Relaxed structures: WIr3

Films of WIr3 with (10-11) faces were cut to different thicknesses. Each has the bulk's composition, and bare surfaces. The in-plane lattice was held at the bulk's, and all atoms relaxed.

The (10-11) surface of WIr3 (P63/mmc), 6.4 Å film, relaxed in r2SCAN:
16
Lattice="7.0479 -0.0002 0 -2.1517 5.0698 0 0 0 18.9054" pbc="T T F"
Ir 0.719 1.849 6.612
Ir -0.323 4.303 6.612
Ir 3.177 1.349 7.642
W 2.053 3.863 7.61
W 5.648 2.397 8.012
Ir 4.484 4.894 8.145
Ir 0.972 1.907 9.188
Ir -0.105 4.444 9.188
Ir 4.518 0.422 9.717
Ir 3.442 2.956 9.717
Ir 5.902 2.505 10.76
W 4.737 5.002 10.893
Ir 2.312 0.981 11.264
W 1.285 3.537 11.296
Ir 4.771 0.481 12.293
Ir 3.66 3.097 12.293

The (10-11) surface of WIr3 (P63/mmc), 6.4 Å film, relaxed in PBEsol:
16
Lattice="7.0241 0 0 -2.1443 5.0522 0 0 0 18.9054" pbc="T T F"
Ir 0.713 1.835 6.624
Ir -0.329 4.29 6.624
Ir 3.156 1.339 7.646
W 2.041 3.848 7.608
W 5.625 2.387 8.026
Ir 4.474 4.88 8.146
Ir 0.971 1.902 9.196
Ir -0.102 4.429 9.196
Ir 4.5 0.42 9.709
Ir 3.428 2.945 9.709
Ir 5.877 2.494 10.76
W 4.726 4.987 10.879
Ir 2.315 0.983 11.26
W 1.285 3.527 11.297
Ir 4.758 0.487 12.281
Ir 3.656 3.084 12.281

The (10-11) surface of WIr3 (P63/mmc), 9.7 Å film, relaxed in r2SCAN:
24
Lattice="7.0479 -0.0002 0 -2.1517 5.0698 0 0 0 22.1277" pbc="T T F"
Ir 0.719 1.87 6.626
Ir -0.307 4.288 6.626
Ir 3.18 1.349 7.635
W 2.076 3.872 7.607
W 5.615 2.383 7.996
Ir 4.48 4.893 8.108
Ir 1.005 1.906 9.198
Ir -0.083 4.469 9.198
Ir 4.527 0.427 9.733
Ir 3.452 2.96 9.733
Ir 5.894 2.502 10.769
W 4.787 5.023 10.786
W 1.295 3.541 11.341
Ir 2.34 0.993 11.359
Ir 4.782 0.535 12.395
Ir 3.707 3.068 12.395
Ir 0.181 1.589 12.929
Ir -0.883 4.096 12.929
Ir 1.602 3.672 14.019
W 2.619 1.112 14.131
Ir 5.055 2.145 14.493
W 4.007 4.692 14.521
Ir 0.467 1.625 15.501
Ir -0.658 4.277 15.501

The (10-11) surface of WIr3 (P63/mmc), 9.7 Å film, relaxed in PBEsol:
24
Lattice="7.0241 0 0 -2.1443 5.0522 0 0 0 22.1277" pbc="T T F"
Ir 0.713 1.857 6.641
Ir -0.313 4.275 6.641
Ir 3.16 1.341 7.645
W 2.063 3.857 7.615
W 5.595 2.374 8.015
Ir 4.467 4.877 8.114
Ir 1 1.9 9.207
Ir -0.083 4.451 9.207
Ir 4.51 0.426 9.735
Ir 3.439 2.948 9.735
Ir 5.872 2.492 10.774
W 4.772 5.006 10.786
W 1.29 3.529 11.342
Ir 2.335 0.991 11.353
Ir 4.767 0.535 12.393
Ir 3.697 3.057 12.393
Ir 0.183 1.583 12.92
Ir -0.879 4.084 12.92
Ir 1.595 3.658 14.013
W 2.612 1.109 14.113
Ir 5.047 2.142 14.483
W 3.999 4.678 14.513
Ir 0.469 1.626 15.487
Ir -0.649 4.26 15.487

The (10-11) surface of WIr3 (P63/mmc), 12.9 Å film, relaxed in r2SCAN:
32
Lattice="7.0479 -0.0002 0 -2.1517 5.0698 0 0 0 25.35" pbc="T T F"
Ir 0.724 1.869 6.62
Ir -0.305 4.292 6.62
Ir 3.185 1.352 7.633
W 2.076 3.873 7.6
W 5.613 2.382 7.982
Ir 4.481 4.893 8.111
Ir 1.001 1.904 9.189
Ir -0.087 4.467 9.189
Ir 4.526 0.425 9.735
Ir 3.45 2.961 9.735
Ir 5.885 2.498 10.771
W 4.793 5.026 10.774
Ir 2.345 0.995 11.335
W 1.292 3.54 11.318
Ir 4.806 0.553 12.411
Ir 3.737 3.072 12.411
Ir 0.194 1.588 12.939
Ir -0.875 4.107 12.939
W 2.639 1.12 14.032
Ir 1.586 3.665 14.015
Ir 5.094 2.162 14.579
W 4.035 4.704 14.576
Ir 0.481 1.699 15.615
Ir -0.595 4.235 15.615
Ir 4.018 0.193 16.161
Ir 2.93 2.756 16.161
Ir 4.347 4.836 17.239
W 5.366 2.278 17.368
Ir 0.747 3.308 17.717
W 1.855 0.787 17.75
Ir 4.236 0.368 18.73
Ir 3.207 2.791 18.73

The (10-11) surface of WIr3 (P63/mmc), 12.9 Å film, relaxed in PBEsol:
32
Lattice="7.0241 0 0 -2.1443 5.0522 0 0 0 25.35" pbc="T T F"
Ir 0.715 1.855 6.64
Ir -0.313 4.278 6.64
Ir 3.162 1.342 7.648
W 2.063 3.857 7.612
W 5.591 2.373 8.008
Ir 4.467 4.877 8.123
Ir 0.995 1.897 9.203
Ir -0.088 4.45 9.203
Ir 4.508 0.423 9.741
Ir 3.436 2.949 9.741
Ir 5.862 2.488 10.78
W 4.777 5.008 10.782
Ir 2.338 0.992 11.336
W 1.286 3.527 11.325
Ir 4.789 0.552 12.411
Ir 3.724 3.062 12.411
Ir 0.194 1.582 12.939
Ir -0.871 4.093 12.939
W 2.632 1.117 14.025
Ir 1.58 3.652 14.014
Ir 5.08 2.156 14.57
W 4.021 4.688 14.568
Ir 0.482 1.695 15.609
Ir -0.59 4.221 15.609
Ir 4.006 0.194 16.147
Ir 2.923 2.747 16.147
Ir 4.331 4.819 17.227
W 5.351 2.271 17.342
W 1.855 0.787 17.738
Ir 0.756 3.302 17.702
Ir 4.231 0.366 18.71
Ir 3.203 2.789 18.71

The (10-11) surface of WIr3 (P63/mmc), 16.1 Å film, relaxed in r2SCAN:
40
Lattice="7.0479 -0.0002 0 -2.1517 5.0698 0 0 0 28.5724" pbc="T T F"
Ir 0.718 1.867 6.614
Ir -0.31 4.289 6.614
Ir 3.184 1.351 7.626
W 2.071 3.87 7.592
W 5.611 2.381 7.981
Ir 4.481 4.893 8.103
Ir 0.998 1.902 9.184
Ir -0.09 4.466 9.184
Ir 4.523 0.422 9.726
Ir 3.446 2.96 9.726
Ir 5.88 2.496 10.77
W 4.791 5.025 10.767
Ir 2.344 0.995 11.327
W 1.284 3.537 11.313
Ir 4.801 0.55 12.401
Ir 3.731 3.071 12.401
Ir 0.196 1.581 12.939
Ir -0.878 4.112 12.939
W 2.65 1.125 14.017
Ir 1.574 3.659 14.013
Ir 5.102 2.165 14.559
W 4.026 4.7 14.556
Ir 0.506 1.713 15.633
Ir -0.568 4.244 15.633
Ir 4.027 0.205 16.171
Ir 2.945 2.754 16.171
Ir 4.332 4.83 17.246
W 5.392 2.288 17.26
W 1.884 0.8 17.805
Ir 0.796 3.329 17.802
Ir 4.305 0.333 18.846
Ir 3.23 2.865 18.846
Ir -0.282 1.359 19.389
Ir -1.37 3.923 19.389
Ir 2.195 0.932 20.469
W 1.065 3.444 20.591
Ir 3.492 4.474 20.946
W 4.605 1.955 20.98
Ir -0.063 1.536 21.959
Ir -1.091 3.958 21.959

The (10-11) surface of WIr3 (P63/mmc), 16.1 Å film, relaxed in PBEsol:
40
Lattice="7.0241 0 0 -2.1443 5.0522 0 0 0 28.5724" pbc="T T F"
Ir 0.711 1.854 6.639
Ir -0.317 4.276 6.639
Ir 3.161 1.342 7.646
W 2.058 3.855 7.61
W 5.59 2.372 8.012
Ir 4.467 4.877 8.121
Ir 0.993 1.896 9.203
Ir -0.091 4.449 9.203
Ir 4.505 0.421 9.738
Ir 3.432 2.948 9.738
Ir 5.858 2.486 10.783
W 4.775 5.008 10.78
Ir 2.337 0.992 11.335
W 1.279 3.524 11.325
Ir 4.784 0.549 12.407
Ir 3.718 3.06 12.407
Ir 0.195 1.576 12.943
Ir -0.875 4.098 12.943
W 2.642 1.121 14.018
Ir 1.568 3.647 14.015
Ir 5.085 2.158 14.557
W 4.012 4.684 14.554
Ir 0.505 1.707 15.629
Ir -0.566 4.229 15.629
Ir 4.014 0.204 16.165
Ir 2.935 2.746 16.165
W 5.375 2.281 17.248
Ir 4.317 4.813 17.237
W 1.879 0.797 17.793
Ir 0.796 3.319 17.789
Ir 4.293 0.332 18.834
Ir 3.221 2.857 18.834
Ir -0.28 1.356 19.369
Ir -1.363 3.909 19.369
Ir 2.187 0.928 20.452
W 1.064 3.433 20.561
Ir 3.493 4.463 20.927
W 4.595 1.95 20.963
Ir -0.054 1.529 21.933
Ir -1.082 3.951 21.933
